Relaxed structures: BeHgZn2Te4

Biaxial strain was applied to BeHgZn2Te4 in the (001) plane. Positive strain is tensile. Indices refer to the conventional cell of the ordered crystal (C2). On the tetragonal axes of the simpler crystal in which Zn and Hg aren't told apart, (001) is of the type {100}. The atoms and the rest of the lattice relaxed, so that the only stress is the imposed one.

BeHgZn2Te4 (C2), +0.8% biaxial strain in the (001) plane, relaxed in PBEsol (VASP):
{"group": "C2", "cell": {"a": 8.499, "b": 24.632, "c": 6.049, "beta": 134.58}, "sites": [["Be", "2b", 0, 0.2469, 0.5], ["Be", "2b", 0, 0.7484, 0.5], ["Hg", "2a", 0, 0.3685, 0], ["Hg", "2b", 0, 0.5014, 0.5], ["Te", "4c", 0.2241, 0.9355, 0.9746], ["Te", "4c", 0.2417, 0.0701, 0.5058], ["Te", "4c", 0.2419, 0.8006, 0.4798], ["Te", "4c", 0.2489, 0.1949, 0.0042], ["Zn", "2a", 0, 0.1299, 0], ["Zn", "2a", 0, 0.633, 0], ["Zn", "2a", 0, 0.8671, 0], ["Zn", "2b", 0, 0.0024, 0.5]]}

BeHgZn2Te4 (C2), +1.6% biaxial strain in the (001) plane, relaxed in PBEsol (VASP):
{"group": "C2", "cell": {"a": 8.451, "b": 24.828, "c": 6.057, "beta": 134.19}, "sites": [["Be", "2b", 0, 0.2469, 0.5], ["Be", "2b", 0, 0.7482, 0.5], ["Hg", "2a", 0, 0.3679, 0], ["Hg", "2b", 0, 0.5008, 0.5], ["Te", "4c", 0.2244, 0.9358, 0.9741], ["Te", "4c", 0.2416, 0.8009, 0.4794], ["Te", "4c", 0.2419, 0.0703, 0.5053], ["Te", "4c", 0.2489, 0.1951, 0.0039], ["Zn", "2a", 0, 0.1298, 0], ["Zn", "2a", 0, 0.6326, 0], ["Zn", "2a", 0, 0.8672, 0], ["Zn", "2b", 0, 0.0024, 0.5]]}

BeHgZn2Te4 (C2), +2.4% biaxial strain in the (001) plane, relaxed in PBEsol (VASP):
{"group": "C2", "cell": {"a": 8.407, "b": 25.023, "c": 6.066, "beta": 133.82}, "sites": [["Be", "2b", 0, 0.2469, 0.5], ["Be", "2b", 0, 0.7481, 0.5], ["Hg", "2a", 0, 0.3673, 0], ["Hg", "2b", 0, 0.5001, 0.5], ["Te", "4c", 0.2245, 0.9361, 0.9734], ["Te", "4c", 0.2414, 0.8013, 0.479], ["Te", "4c", 0.2422, 0.0705, 0.5048], ["Te", "4c", 0.2489, 0.1953, 0.0036], ["Zn", "2a", 0, 0.1296, 0], ["Zn", "2a", 0, 0.6321, 0], ["Zn", "2a", 0, 0.8673, 0], ["Zn", "2b", 0, 0.0024, 0.5]]}

BeHgZn2Te4 (C2), +2.4% biaxial strain in the (001) plane, other dimensions held, relaxed in PBEsol (VASP):
{"group": "C2", "cell": {"a": 8.549, "b": 25.023, "c": 6.116, "beta": 134.3}, "sites": [["Be", "2b", 0, 0.2471, 0.5], ["Be", "2b", 0, 0.7482, 0.5], ["Hg", "2a", 0, 0.3681, 0], ["Hg", "2b", 0, 0.5011, 0.5], ["Te", "4c", 0.2252, 0.9357, 0.9752], ["Te", "4c", 0.2415, 0.0701, 0.5046], ["Te", "4c", 0.2417, 0.801, 0.4798], ["Te", "4c", 0.2492, 0.1949, 0.0037], ["Zn", "2a", 0, 0.13, 0], ["Zn", "2a", 0, 0.6323, 0], ["Zn", "2a", 0, 0.8674, 0], ["Zn", "2b", 0, 0.0023, 0.5]]}
